Relaxed structures: Ag2CuSbSe4

In Ag2CuSbSe4, a fraction x of the Ag atoms was replaced by Au. Every composition used one cell of 8 atoms with 2 of these sites, and the atoms and the lattice relaxed.

Ag2CuSbSe4 (I-42m), relaxed in r2SCAN+D4 (our DFT code):
{"group": "I-42m", "cell": {"a": 5.717, "c": 12.436}, "sites": [["Ag", "4d", 0, 0.5, 0.25], ["Cu", "2a", 0, 0, 0], ["Sb", "2b", 0, 0, 0.5], ["Se", "8i", 0.2382, 0.2382, 0.8838]]}

Ag2CuSbSe4 (I-42m), relaxed in HSE06 (our DFT code):
{"group": "I-42m", "cell": {"a": 5.797, "c": 12.453}, "sites": [["Ag", "4d", 0, 0.5, 0.25], ["Cu", "2a", 0, 0, 0], ["Sb", "2b", 0, 0, 0.5], ["Se", "8i", 0.2457, 0.2457, 0.885]]}

Ag2CuSbSe4 (I-42m), relaxed in vdW-DF2 (SIESTA):
{"group": "I-42m", "cell": {"a": 6.029, "c": 12.942}, "sites": [["Ag", "4d", 0, 0.5, 0.25], ["Cu", "2a", 0, 0, 0], ["Sb", "2b", 0, 0, 0.5], ["Se", "8i", 0.2311, 0.2311, 0.8809]]}

AgAuCuSbSe4 (I-4), relaxed in PBEsol (our DFT code):
{"group": "I-4", "cell": {"a": 5.771, "c": 11.997}, "sites": [["Ag", "2c", 0, 0.5, 0.25], ["Au", "2d", 0, 0.5, 0.75], ["Cu", "2a", 0, 0, 0], ["Sb", "2b", 0, 0, 0.5], ["Se", "8g", 0.2274, 0.2323, 0.8785]]}

AgAuCuSbSe4 (I-4), relaxed in BEEF-vdW (VASP):
{"group": "I-4", "cell": {"a": 5.886, "c": 12.591}, "sites": [["Ag", "2c", 0, 0.5, 0.25], ["Au", "2d", 0, 0.5, 0.75], ["Cu", "2a", 0, 0, 0], ["Sb", "2b", 0, 0, 0.5], ["Se", "8g", 0.2321, 0.2396, 0.8817]]}

AgAuCuSbSe4 (I-4), relaxed in r2SCAN+D4 (our DFT code):
{"group": "I-4", "cell": {"a": 5.728, "c": 12.319}, "sites": [["Ag", "2c", 0, 0.5, 0.25], ["Au", "2d", 0, 0.5, 0.75], ["Cu", "2a", 0, 0, 0], ["Sb", "2b", 0, 0, 0.5], ["Se", "8g", 0.2318, 0.2387, 0.8817]]}

AgAuCuSbSe4 (I-4), relaxed in HSE06 (our DFT code):
{"group": "I-4", "cell": {"a": 5.802, "c": 12.301}, "sites": [["Ag", "2c", 0, 0.5, 0.25], ["Au", "2d", 0, 0.5, 0.75], ["Cu", "2a", 0, 0, 0], ["Sb", "2b", 0, 0, 0.5], ["Se", "8g", 0.2404, 0.2481, 0.883]]}

AgAuCuSbSe4 (I-4), relaxed in vdW-DF2 (SIESTA):
{"group": "I-4", "cell": {"a": 6.031, "c": 12.947}, "sites": [["Ag", "2c", 0, 0.5, 0.25], ["Au", "2d", 0, 0.5, 0.75], ["Cu", "2a", 0, 0, 0], ["Sb", "2b", 0, 0, 0.5], ["Se", "8g", 0.2279, 0.2302, 0.8799]]}

Au2CuSbSe4 (I-42m), relaxed in PBEsol (our DFT code):
{"group": "I-42m", "cell": {"a": 5.821, "c": 11.756}, "sites": [["Au", "4d", 0, 0.5, 0.25], ["Cu", "2a", 0, 0, 0], ["Sb", "2b", 0, 0, 0.5], ["Se", "8i", 0.2277, 0.2277, 0.8763]]}

Au2CuSbSe4 (I-42m), relaxed in BEEF-vdW (VASP):
{"group": "I-42m", "cell": {"a": 5.935, "c": 12.313}, "sites": [["Au", "4d", 0, 0.5, 0.25], ["Cu", "2a", 0, 0, 0], ["Sb", "2b", 0, 0, 0.5], ["Se", "8i", 0.2325, 0.2325, 0.8789]]}

Au2CuSbSe4 (I-42m), relaxed in r2SCAN+D4 (our DFT code):
{"group": "I-42m", "cell": {"a": 5.79, "c": 12.002}, "sites": [["Au", "4d", 0, 0.5, 0.25], ["Cu", "2a", 0, 0, 0], ["Sb", "2b", 0, 0, 0.5], ["Se", "8i", 0.2312, 0.2312, 0.8785]]}

Au2CuSbSe4 (I-42m), relaxed in HSE06 (our DFT code):
{"group": "I-42m", "cell": {"a": 5.816, "c": 12.122}, "sites": [["Au", "4d", 0, 0.5, 0.25], ["Cu", "2a", 0, 0, 0], ["Sb", "2b", 0, 0, 0.5], ["Se", "8i", 0.2432, 0.2432, 0.8808]]}

Au2CuSbSe4 (I-42m), relaxed in vdW-DF2 (SIESTA):
{"group": "I-42m", "cell": {"a": 6.076, "c": 12.765}, "sites": [["Au", "4d", 0, 0.5, 0.25], ["Cu", "2a", 0, 0, 0], ["Sb", "2b", 0, 0, 0.5], ["Se", "8i", 0.2275, 0.2275, 0.8786]]}
